Relaxed structures: Cd5Hg3Se6Te2

A uniaxial stress strained Cd5Hg3Se6Te2 along [1-100]. Positive strain is tensile. Indices refer to the conventional cell of the ordered crystal (R3m). The atoms and the rest of the lattice relaxed, so that the only stress is the imposed one.

Cd5Hg3Se6Te2 (R3m), relaxed in HISS:
{"group": "R3m", "cell": {"a": 4.398, "c": 86.155}, "sites": [["Cd", "3a", 0, 0, 0.0023], ["Cd", "3a", 0, 0, 0.1238], ["Cd", "3a", 0, 0, 0.2501], ["Cd", "3a", 0, 0, 0.4975], ["Cd", "3a", 0, 0, 0.6288], ["Hg", "3a", 0, 0, 0.3761], ["Hg", "3a", 0, 0, 0.7501], ["Hg", "3a", 0, 0, 0.8715], ["Se", "3a", 0, 0, 0.033], ["Se", "3a", 0, 0, 0.1545], ["Se", "3a", 0, 0, 0.407], ["Se", "3a", 0, 0, 0.5282], ["Se", "3a", 0, 0, 0.6594], ["Se", "3a", 0, 0, 0.7809], ["Te", "3a", 0, 0, 0.2827], ["Te", "3a", 0, 0, 0.9041]]}

Cd5Hg3Se6Te2 (R3m), -1.5% uniaxial strain along [1-100], relaxed in r2SCAN (doubtful: the k-mesh, or the interpolation on it, may be too coarse):
{"group": "Cm", "cell": {"a": 7.555, "b": 4.463, "c": 29.029, "beta": 94.29}, "sites": [["Cd", "2a", 0.0019, 0, 0.007], ["Cd", "2a", 0.125, 0, 0.3716], ["Cd", "2a", 0.1298, 0.5, 0.887], ["Cd", "2a", 0.2529, 0, 0.7508], ["Cd", "2a", 0.4986, 0, 0.492], ["Hg", "2a", 0.2514, 0.5, 0.2505], ["Hg", "2a", 0.3727, 0.5, 0.6142], ["Hg", "2a", 0.3767, 0, 0.1284], ["Se", "2a", 0.0273, 0.5, 0.5839], ["Se", "2a", 0.0311, 0, 0.0986], ["Se", "2a", 0.1538, 0, 0.4636], ["Se", "2a", 0.1571, 0.5, 0.9782], ["Se", "2a", 0.2803, 0.5, 0.3433], ["Se", "2a", 0.4059, 0, 0.2208], ["Te", "2a", 0.2812, 0, 0.848], ["Te", "2a", 0.4043, 0.5, 0.7121]]}

Cd5Hg3Se6Te2 (R3m), -1.5% uniaxial strain along [1-100], relaxed in PBEsol (doubtful: the k-mesh, or the interpolation on it, may be too coarse):
{"group": "Cm", "cell": {"a": 7.485, "b": 4.422, "c": 28.795, "beta": 94.3}, "sites": [["Cd", "2a", 0.0015, 0.5, 0.5079], ["Cd", "2a", 0.2471, 0.5, 0.249], ["Cd", "2a", 0.37, 0, 0.113], ["Cd", "2a", 0.3749, 0.5, 0.6283], ["Cd", "2a", 0.4978, 0.5, 0.9931], ["Hg", "2a", 0.1232, 0.5, 0.8717], ["Hg", "2a", 0.1276, 0, 0.3859], ["Hg", "2a", 0.2485, 0, 0.7495], ["Se", "2a", 0.0941, 0.5, 0.7793], ["Se", "2a", 0.2197, 0, 0.6567], ["Se", "2a", 0.3428, 0, 0.0219], ["Se", "2a", 0.3463, 0.5, 0.5362], ["Se", "2a", 0.4687, 0.5, 0.9014], ["Se", "2a", 0.4729, 0, 0.4159], ["Te", "2a", 0.0959, 0, 0.2879], ["Te", "2a", 0.2189, 0.5, 0.1521]]}

Cd5Hg3Se6Te2 (R3m), -1.5% uniaxial strain along [1-100], relaxed in HISS:
{"group": "Cm", "cell": {"a": 7.503, "b": 4.429, "c": 28.896, "beta": 94.35}, "sites": [["Cd", "2a", 0.0012, 0.5, 0.5074], ["Cd", "2a", 0.2477, 0.5, 0.2495], ["Cd", "2a", 0.3704, 0, 0.1135], ["Cd", "2a", 0.375, 0.5, 0.6284], ["Cd", "2a", 0.498, 0.5, 0.993], ["Hg", "2a", 0.1234, 0.5, 0.8714], ["Hg", "2a", 0.1267, 0, 0.3851], ["Hg", "2a", 0.2488, 0, 0.7495], ["Se", "2a", 0.0942, 0.5, 0.7793], ["Se", "2a", 0.2199, 0, 0.6574], ["Se", "2a", 0.3428, 0, 0.0219], ["Se", "2a", 0.3462, 0.5, 0.5366], ["Se", "2a", 0.4688, 0.5, 0.9011], ["Se", "2a", 0.4723, 0, 0.4156], ["Te", "2a", 0.0959, 0, 0.288], ["Te", "2a", 0.2186, 0.5, 0.1522]]}

Cd5Hg3Se6Te2 (R3m), -0.75% uniaxial strain along [1-100], relaxed in r2SCAN (doubtful: the k-mesh, or the interpolation on it, may be too coarse):
{"group": "Cm", "cell": {"a": 7.612, "b": 4.446, "c": 28.999, "beta": 94.68}, "sites": [["Cd", "2a", 0.002, 0.5, 0.5081], ["Cd", "2a", 0.2482, 0.5, 0.2493], ["Cd", "2a", 0.3707, 0, 0.1131], ["Cd", "2a", 0.3756, 0.5, 0.6285], ["Cd", "2a", 0.498, 0.5, 0.9931], ["Hg", "2a", 0.1237, 0.5, 0.8717], ["Hg", "2a", 0.1281, 0, 0.386], ["Hg", "2a", 0.2492, 0, 0.7496], ["Se", "2a", 0.0936, 0.5, 0.7791], ["Se", "2a", 0.2193, 0, 0.6566], ["Se", "2a", 0.3418, 0, 0.0217], ["Se", "2a", 0.3457, 0.5, 0.5363], ["Se", "2a", 0.468, 0.5, 0.9013], ["Se", "2a", 0.4723, 0, 0.416], ["Te", "2a", 0.0957, 0, 0.2878], ["Te", "2a", 0.2182, 0.5, 0.1519]]}

Cd5Hg3Se6Te2 (R3m), -0.75% uniaxial strain along [1-100], relaxed in PBEsol (doubtful: the k-mesh, or the interpolation on it, may be too coarse):
{"group": "Cm", "cell": {"a": 7.542, "b": 4.406, "c": 28.761, "beta": 94.68}, "sites": [["Cd", "2a", 0.002, 0, 0.0068], ["Cd", "2a", 0.1245, 0, 0.3716], ["Cd", "2a", 0.1295, 0.5, 0.8869], ["Cd", "2a", 0.252, 0, 0.7509], ["Cd", "2a", 0.498, 0, 0.492], ["Hg", "2a", 0.2508, 0.5, 0.2504], ["Hg", "2a", 0.3718, 0.5, 0.614], ["Hg", "2a", 0.3764, 0, 0.1281], ["Se", "2a", 0.0276, 0.5, 0.5842], ["Se", "2a", 0.032, 0, 0.0986], ["Se", "2a", 0.1542, 0, 0.4639], ["Se", "2a", 0.1581, 0.5, 0.9782], ["Se", "2a", 0.2807, 0.5, 0.3434], ["Se", "2a", 0.4064, 0, 0.2207], ["Te", "2a", 0.2817, 0, 0.848], ["Te", "2a", 0.4043, 0.5, 0.7122]]}

Cd5Hg3Se6Te2 (R3m), -0.75% uniaxial strain along [1-100], relaxed in HISS:
{"group": "Cm", "cell": {"a": 7.561, "b": 4.413, "c": 28.865, "beta": 94.71}, "sites": [["Cd", "2a", 0.0019, 0.5, 0.5075], ["Cd", "2a", 0.249, 0.5, 0.2495], ["Cd", "2a", 0.3708, 0, 0.1135], ["Cd", "2a", 0.3756, 0.5, 0.6285], ["Cd", "2a", 0.4978, 0.5, 0.9931], ["Hg", "2a", 0.1237, 0.5, 0.8715], ["Hg", "2a", 0.1276, 0, 0.3852], ["Hg", "2a", 0.2494, 0, 0.7496], ["Se", "2a", 0.0936, 0.5, 0.7792], ["Se", "2a", 0.2195, 0, 0.6573], ["Se", "2a", 0.3416, 0, 0.0218], ["Se", "2a", 0.3458, 0.5, 0.5365], ["Se", "2a", 0.4678, 0.5, 0.901], ["Se", "2a", 0.472, 0, 0.4156], ["Te", "2a", 0.096, 0, 0.2879], ["Te", "2a", 0.2179, 0.5, 0.1521]]}

Cd5Hg3Se6Te2 (R3m), +0.75% uniaxial strain along [1-100], relaxed in r2SCAN (doubtful: the k-mesh, or the interpolation on it, may be too coarse):
{"group": "Cm", "cell": {"a": 7.727, "b": 4.41, "c": 28.945, "beta": 95.43}, "sites": [["Cd", "2a", 0.0034, 0.5, 0.5083], ["Cd", "2a", 0.2514, 0.5, 0.2495], ["Cd", "2a", 0.3715, 0, 0.1132], ["Cd", "2a", 0.3768, 0.5, 0.6287], ["Cd", "2a", 0.4975, 0.5, 0.9932], ["Hg", "2a", 0.1242, 0.5, 0.8719], ["Hg", "2a", 0.1293, 0, 0.3862], ["Hg", "2a", 0.2506, 0, 0.7498], ["Se", "2a", 0.0925, 0.5, 0.779], ["Se", "2a", 0.2184, 0, 0.6564], ["Se", "2a", 0.3393, 0, 0.0215], ["Se", "2a", 0.345, 0.5, 0.5361], ["Se", "2a", 0.4661, 0.5, 0.9011], ["Se", "2a", 0.4716, 0, 0.4159], ["Te", "2a", 0.0961, 0, 0.2877], ["Te", "2a", 0.2163, 0.5, 0.1517]]}

Cd5Hg3Se6Te2 (R3m), +0.75% uniaxial strain along [1-100], relaxed in PBEsol (doubtful: the k-mesh, or the interpolation on it, may be too coarse):
{"group": "Cm", "cell": {"a": 7.656, "b": 4.369, "c": 28.712, "beta": 95.42}, "sites": [["Cd", "2a", 0.0033, 0.5, 0.5082], ["Cd", "2a", 0.2513, 0.5, 0.2493], ["Cd", "2a", 0.3716, 0, 0.1132], ["Cd", "2a", 0.3767, 0.5, 0.6285], ["Cd", "2a", 0.4977, 0.5, 0.9933], ["Hg", "2a", 0.1244, 0.5, 0.872], ["Hg", "2a", 0.1292, 0, 0.3862], ["Hg", "2a", 0.2506, 0, 0.7498], ["Se", "2a", 0.0925, 0.5, 0.7791], ["Se", "2a", 0.2184, 0, 0.6565], ["Se", "2a", 0.3394, 0, 0.0217], ["Se", "2a", 0.3449, 0.5, 0.536], ["Se", "2a", 0.4663, 0.5, 0.9012], ["Se", "2a", 0.4714, 0, 0.4157], ["Te", "2a", 0.096, 0, 0.2876], ["Te", "2a", 0.2163, 0.5, 0.1518]]}

Cd5Hg3Se6Te2 (R3m), +0.75% uniaxial strain along [1-100], relaxed in HISS:
{"group": "Cm", "cell": {"a": 7.675, "b": 4.385, "c": 28.794, "beta": 95.38}, "sites": [["Cd", "2a", 0.0023, 0, 0.0067], ["Cd", "2a", 0.1232, 0, 0.3713], ["Cd", "2a", 0.1284, 0.5, 0.8863], ["Cd", "2a", 0.2492, 0, 0.7502], ["Cd", "2a", 0.4968, 0, 0.4923], ["Hg", "2a", 0.2496, 0.5, 0.2502], ["Hg", "2a", 0.3707, 0.5, 0.6145], ["Hg", "2a", 0.376, 0, 0.1283], ["Se", "2a", 0.0284, 0.5, 0.5846], ["Se", "2a", 0.0339, 0, 0.0992], ["Se", "2a", 0.1548, 0, 0.4637], ["Se", "2a", 0.1604, 0.5, 0.9784], ["Se", "2a", 0.2813, 0.5, 0.3429], ["Se", "2a", 0.4075, 0, 0.221], ["Te", "2a", 0.2832, 0, 0.8482], ["Te", "2a", 0.4041, 0.5, 0.7123]]}

Cd5Hg3Se6Te2 (R3m), +1.5% uniaxial strain along [1-100], relaxed in r2SCAN (doubtful: the k-mesh, or the interpolation on it, may be too coarse):
{"group": "Cm", "cell": {"a": 7.785, "b": 4.395, "c": 28.909, "beta": 95.77}, "sites": [["Cd", "2a", 0.0026, 0, 0.0067], ["Cd", "2a", 0.1227, 0, 0.3712], ["Cd", "2a", 0.1281, 0.5, 0.8867], ["Cd", "2a", 0.2476, 0, 0.7504], ["Cd", "2a", 0.496, 0, 0.4916], ["Hg", "2a", 0.2488, 0.5, 0.2501], ["Hg", "2a", 0.3699, 0.5, 0.6137], ["Hg", "2a", 0.3754, 0, 0.128], ["Se", "2a", 0.0287, 0.5, 0.5842], ["Se", "2a", 0.0347, 0, 0.099], ["Se", "2a", 0.1554, 0, 0.464], ["Se", "2a", 0.1618, 0.5, 0.9786], ["Se", "2a", 0.2821, 0.5, 0.3437], ["Se", "2a", 0.4081, 0, 0.2211], ["Te", "2a", 0.2843, 0, 0.8485], ["Te", "2a", 0.4039, 0.5, 0.7124]]}

Cd5Hg3Se6Te2 (R3m), +1.5% uniaxial strain along [1-100], relaxed in PBEsol (doubtful: the k-mesh, or the interpolation on it, may be too coarse):
{"group": "Cm", "cell": {"a": 7.713, "b": 4.353, "c": 28.677, "beta": 95.77}, "sites": [["Cd", "2a", 0.0038, 0.5, 0.5083], ["Cd", "2a", 0.2523, 0.5, 0.2494], ["Cd", "2a", 0.3721, 0, 0.1133], ["Cd", "2a", 0.3773, 0.5, 0.6286], ["Cd", "2a", 0.4976, 0.5, 0.9934], ["Hg", "2a", 0.1249, 0.5, 0.8721], ["Hg", "2a", 0.1299, 0, 0.3863], ["Hg", "2a", 0.2513, 0, 0.7499], ["Se", "2a", 0.092, 0.5, 0.779], ["Se", "2a", 0.2179, 0, 0.6564], ["Se", "2a", 0.3384, 0, 0.0215], ["Se", "2a", 0.3444, 0.5, 0.5359], ["Se", "2a", 0.4656, 0.5, 0.9011], ["Se", "2a", 0.471, 0, 0.4156], ["Te", "2a", 0.0959, 0, 0.2875], ["Te", "2a", 0.2157, 0.5, 0.1517]]}

Cd5Hg3Se6Te2 (R3m), +1.5% uniaxial strain along [1-100], relaxed in HISS:
{"group": "Cm", "cell": {"a": 7.732, "b": 4.371, "c": 28.758, "beta": 95.69}, "sites": [["Cd", "2a", 0.0039, 0.5, 0.5078], ["Cd", "2a", 0.2518, 0.5, 0.2499], ["Cd", "2a", 0.372, 0, 0.1138], ["Cd", "2a", 0.3773, 0.5, 0.6288], ["Cd", "2a", 0.4976, 0.5, 0.9934], ["Hg", "2a", 0.1242, 0.5, 0.8718], ["Hg", "2a", 0.13, 0, 0.3856], ["Hg", "2a", 0.2508, 0, 0.7499], ["Se", "2a", 0.0919, 0.5, 0.7789], ["Se", "2a", 0.2183, 0, 0.657], ["Se", "2a", 0.3386, 0, 0.0215], ["Se", "2a", 0.3449, 0.5, 0.5362], ["Se", "2a", 0.4652, 0.5, 0.9007], ["Se", "2a", 0.4714, 0, 0.4153], ["Te", "2a", 0.0959, 0, 0.2876], ["Te", "2a", 0.2161, 0.5, 0.1517]]}

Cd5Hg3Se6Te2 (R3m), +1.5% uniaxial strain along [1-100], other dimensions held, relaxed in r2SCAN:
{"group": "Cm", "cell": {"a": 7.785, "b": 4.428, "c": 28.976, "beta": 95.14}, "sites": [["Cd", "2a", 0.0023, 0, 0.0067], ["Cd", "2a", 0.1229, 0, 0.3713], ["Cd", "2a", 0.1284, 0.5, 0.8866], ["Cd", "2a", 0.2481, 0, 0.7504], ["Cd", "2a", 0.4961, 0, 0.4917], ["Hg", "2a", 0.2487, 0.5, 0.2501], ["Hg", "2a", 0.3697, 0.5, 0.6138], ["Hg", "2a", 0.3751, 0, 0.128], ["Se", "2a", 0.0284, 0.5, 0.5843], ["Se", "2a", 0.0343, 0, 0.099], ["Se", "2a", 0.1553, 0, 0.464], ["Se", "2a", 0.1614, 0.5, 0.9785], ["Se", "2a", 0.2822, 0.5, 0.3437], ["Se", "2a", 0.4079, 0, 0.2211], ["Te", "2a", 0.2847, 0, 0.8485], ["Te", "2a", 0.4045, 0.5, 0.7125]]}

Cd5Hg3Se6Te2 (R3m), +1.5% uniaxial strain along [1-100], other dimensions held, relaxed in PBEsol:
{"group": "Cm", "cell": {"a": 7.713, "b": 4.387, "c": 28.74, "beta": 95.13}, "sites": [["Cd", "2a", 0.002, 0, 0.0066], ["Cd", "2a", 0.1229, 0, 0.3714], ["Cd", "2a", 0.1281, 0.5, 0.8866], ["Cd", "2a", 0.2481, 0, 0.7506], ["Cd", "2a", 0.4963, 0, 0.4918], ["Hg", "2a", 0.2487, 0.5, 0.2501], ["Hg", "2a", 0.37, 0.5, 0.6138], ["Hg", "2a", 0.375, 0, 0.1278], ["Se", "2a", 0.0288, 0.5, 0.5845], ["Se", "2a", 0.0342, 0, 0.0988], ["Se", "2a", 0.1555, 0, 0.4641], ["Se", "2a", 0.1611, 0.5, 0.9783], ["Se", "2a", 0.2821, 0.5, 0.3436], ["Se", "2a", 0.4078, 0, 0.2209], ["Te", "2a", 0.2847, 0, 0.8484], ["Te", "2a", 0.4047, 0.5, 0.7126]]}

Cd5Hg3Se6Te2 (R3m), +1.5% uniaxial strain along [1-100], other dimensions held, relaxed in HISS:
{"group": "Cm", "cell": {"a": 7.732, "b": 4.398, "c": 28.833, "beta": 95.13}, "sites": [["Cd", "2a", 0.0022, 0, 0.0066], ["Cd", "2a", 0.1227, 0, 0.3713], ["Cd", "2a", 0.1282, 0.5, 0.8861], ["Cd", "2a", 0.2484, 0, 0.7501], ["Cd", "2a", 0.4962, 0, 0.4923], ["Hg", "2a", 0.249, 0.5, 0.2501], ["Hg", "2a", 0.3699, 0.5, 0.6145], ["Hg", "2a", 0.3756, 0, 0.1282], ["Se", "2a", 0.0286, 0.5, 0.5847], ["Se", "2a", 0.0345, 0, 0.0993], ["Se", "2a", 0.1551, 0, 0.4638], ["Se", "2a", 0.1611, 0.5, 0.9784], ["Se", "2a", 0.2817, 0.5, 0.343], ["Se", "2a", 0.4079, 0, 0.221], ["Te", "2a", 0.2842, 0, 0.8483], ["Te", "2a", 0.4045, 0.5, 0.7124]]}
